Relaxed structures: HfCuZn

In HfCuZn, every Cu atom was replaced by Li, Ag or Au. Each began in the structure of HfCuZn, and the atoms and the lattice relaxed within its symmetry.

HfCuZn (P-6m2), relaxed in PBEsol (our DFT code):
{"group": "P-6m2", "cell": {"a": 4.277, "c": 2.892}, "sites": [["Cu", "1b", 0, 0, 0.5], ["Hf", "1e", "2/3", "1/3", 0], ["Zn", "1d", "1/3", "2/3", 0.5]]}

HfCuZn (P-6m2), relaxed in LDA (Quantum ESPRESSO):
{"group": "P-6m2", "cell": {"a": 4.241, "c": 2.829}, "sites": [["Cu", "1b", 0, 0, 0.5], ["Hf", "1e", "2/3", "1/3", 0], ["Zn", "1d", "1/3", "2/3", 0.5]]}

HfCuZn (P-6m2), relaxed in MS0 (VASP):
{"group": "P-6m2", "cell": {"a": 4.281, "c": 2.872}, "sites": [["Cu", "1b", 0, 0, 0.5], ["Hf", "1e", "2/3", "1/3", 0], ["Zn", "1d", "1/3", "2/3", 0.5]]}

HfLiZn (P-6m2), relaxed in LDA (Quantum ESPRESSO):
{"group": "P-6m2", "cell": {"a": 4.449, "c": 2.729}, "sites": [["Hf", "1e", "2/3", "1/3", 0], ["Li", "1b", 0, 0, 0.5], ["Zn", "1d", "1/3", "2/3", 0.5]]}

HfLiZn (P-6m2), relaxed in r2SCAN (our DFT code):
{"group": "P-6m2", "cell": {"a": 4.558, "c": 2.787}, "sites": [["Hf", "1e", "2/3", "1/3", 0], ["Li", "1b", 0, 0, 0.5], ["Zn", "1d", "1/3", "2/3", 0.5]]}

HfLiZn (P-6m2), relaxed in MS0 (VASP):
{"group": "P-6m2", "cell": {"a": 4.536, "c": 2.745}, "sites": [["Hf", "1e", "2/3", "1/3", 0], ["Li", "1b", 0, 0, 0.5], ["Zn", "1d", "1/3", "2/3", 0.5]]}

HfAgZn (P-6m2), relaxed in LDA (Quantum ESPRESSO):
{"group": "P-6m2", "cell": {"a": 4.473, "c": 2.836}, "sites": [["Ag", "1b", 0, 0, 0.5], ["Hf", "1e", "2/3", "1/3", 0], ["Zn", "1d", "1/3", "2/3", 0.5]]}

HfAgZn (P-6m2), relaxed in MS0 (VASP):
{"group": "P-6m2", "cell": {"a": 4.536, "c": 2.86}, "sites": [["Ag", "1b", 0, 0, 0.5], ["Hf", "1e", "2/3", "1/3", 0], ["Zn", "1d", "1/3", "2/3", 0.5]]}

HfAuZn (P-6m2), relaxed in LDA (Quantum ESPRESSO):
{"group": "P-6m2", "cell": {"a": 4.422, "c": 2.916}, "sites": [["Au", "1b", 0, 0, 0.5], ["Hf", "1e", "2/3", "1/3", 0], ["Zn", "1d", "1/3", "2/3", 0.5]]}

HfAuZn (P-6m2), relaxed in r2SCAN (our DFT code):
{"group": "P-6m2", "cell": {"a": 4.458, "c": 3.044}, "sites": [["Au", "1b", 0, 0, 0.5], ["Hf", "1e", "2/3", "1/3", 0], ["Zn", "1d", "1/3", "2/3", 0.5]]}

HfAuZn (P-6m2), relaxed in MS0 (VASP):
{"group": "P-6m2", "cell": {"a": 4.452, "c": 2.951}, "sites": [["Au", "1b", 0, 0, 0.5], ["Hf", "1e", "2/3", "1/3", 0], ["Zn", "1d", "1/3", "2/3", 0.5]]}

HfLiZn (P-6m2), held on the lattice of HfCuZn, relaxed in PBEsol (our DFT code):
{"group": "P-6m2", "cell": {"a": 4.278, "c": 2.892}, "sites": [["Hf", "1e", "2/3", "1/3", 0], ["Li", "1b", 0, 0, 0.5], ["Zn", "1d", "1/3", "2/3", 0.5]]}

HfLiZn (P-6m2), held on the lattice of HfCuZn, relaxed in LDA (Quantum ESPRESSO):
{"group": "P-6m2", "cell": {"a": 4.241, "c": 2.829}, "sites": [["Hf", "1e", "2/3", "1/3", 0], ["Li", "1b", 0, 0, 0.5], ["Zn", "1d", "1/3", "2/3", 0.5]]}

HfLiZn (P-6m2), held on the lattice of HfCuZn, relaxed in r2SCAN (our DFT code):
{"group": "P-6m2", "cell": {"a": 4.253, "c": 3.008}, "sites": [["Hf", "1e", "2/3", "1/3", 0], ["Li", "1b", 0, 0, 0.5], ["Zn", "1d", "1/3", "2/3", 0.5]]}

HfLiZn (P-6m2), held on the lattice of HfCuZn, relaxed in MS0 (VASP):
{"group": "P-6m2", "cell": {"a": 4.281, "c": 2.872}, "sites": [["Hf", "1e", "2/3", "1/3", 0], ["Li", "1b", 0, 0, 0.5], ["Zn", "1d", "1/3", "2/3", 0.5]]}
